Relaxed structures: ScAgZrS4

In ScAgZrS4, a fraction x of the Zr atoms was replaced by Hf. Every composition used one cell of 14 atoms with 2 of these sites, and the atoms and the lattice relaxed.

ScAgZrS4 (Imma), relaxed in HSE06 (VASP):
{"group": "Imma", "cell": {"a": 7.584, "b": 7.611, "c": 10.748}, "sites": [["Ag", "4e", 0, 0.25, 0.6204], ["S", "8h", 0, 0.0207, 0.2423], ["S", "8i", 0.229, 0.25, 0.0131], ["Sc", "4a", 0, 0, 0], ["Zr", "4c", 0.25, 0.25, 0.25]]}

ScAgZrS4 (Imma), relaxed in PBEsol (VASP):
{"group": "Imma", "cell": {"a": 7.488, "b": 7.508, "c": 10.606}, "sites": [["Ag", "4e", 0, 0.25, 0.6212], ["S", "8h", 0, 0.0169, 0.2434], ["S", "8i", 0.2318, 0.25, 0.0108], ["Sc", "4a", 0, 0, 0], ["Zr", "4c", 0.25, 0.25, 0.25]]}

Sc2Ag2HfZrS8 (C2/m), relaxed in PBEsol (VASP):
{"group": "C2/m", "cell": {"a": 12.945, "b": 7.503, "c": 7.463, "beta": 125.04}, "sites": [["Ag", "4i", 0.1283, 0, 0.3793], ["Hf", "2b", 0, 0.5, 0], ["S", "4i", 0.2373, 0.5, 0.2201], ["S", "4i", 0.2391, 0.5, 0.7569], ["S", "8j", 0.0063, 0.268, 0.7587], ["Sc", "4e", 0.25, 0.25, 0], ["Zr", "2d", 0, 0.5, 0.5]]}

Sc2Ag2HfZrS8 (C2/m), relaxed in r2SCAN (VASP):
{"group": "C2/m", "cell": {"a": 13.091, "b": 7.591, "c": 7.553, "beta": 124.99}, "sites": [["Ag", "4i", 0.1287, 0, 0.3802], ["Hf", "2b", 0, 0.5, 0], ["S", "4i", 0.2358, 0.5, 0.2172], ["S", "4i", 0.2379, 0.5, 0.757], ["S", "8j", 0.0068, 0.2702, 0.7596], ["Sc", "4e", 0.25, 0.25, 0], ["Zr", "2d", 0, 0.5, 0.5]]}

ScAgHfS4 (Imma), relaxed in HSE06 (VASP):
{"group": "Imma", "cell": {"a": 7.525, "b": 7.607, "c": 10.727}, "sites": [["Ag", "4e", 0, 0.25, 0.6218], ["Hf", "4c", 0.25, 0.25, 0.25], ["S", "8h", 0, 0.0227, 0.243], ["S", "8i", 0.2305, 0.25, 0.0149], ["Sc", "4a", 0, 0, 0]]}

ScAgHfS4 (Imma), relaxed in PBEsol (VASP):
{"group": "Imma", "cell": {"a": 7.436, "b": 7.501, "c": 10.593}, "sites": [["Ag", "4e", 0, 0.25, 0.6222], ["Hf", "4c", 0.25, 0.25, 0.25], ["S", "8h", 0, 0.0191, 0.244], ["S", "8i", 0.2332, 0.25, 0.0128], ["Sc", "4a", 0, 0, 0]]}
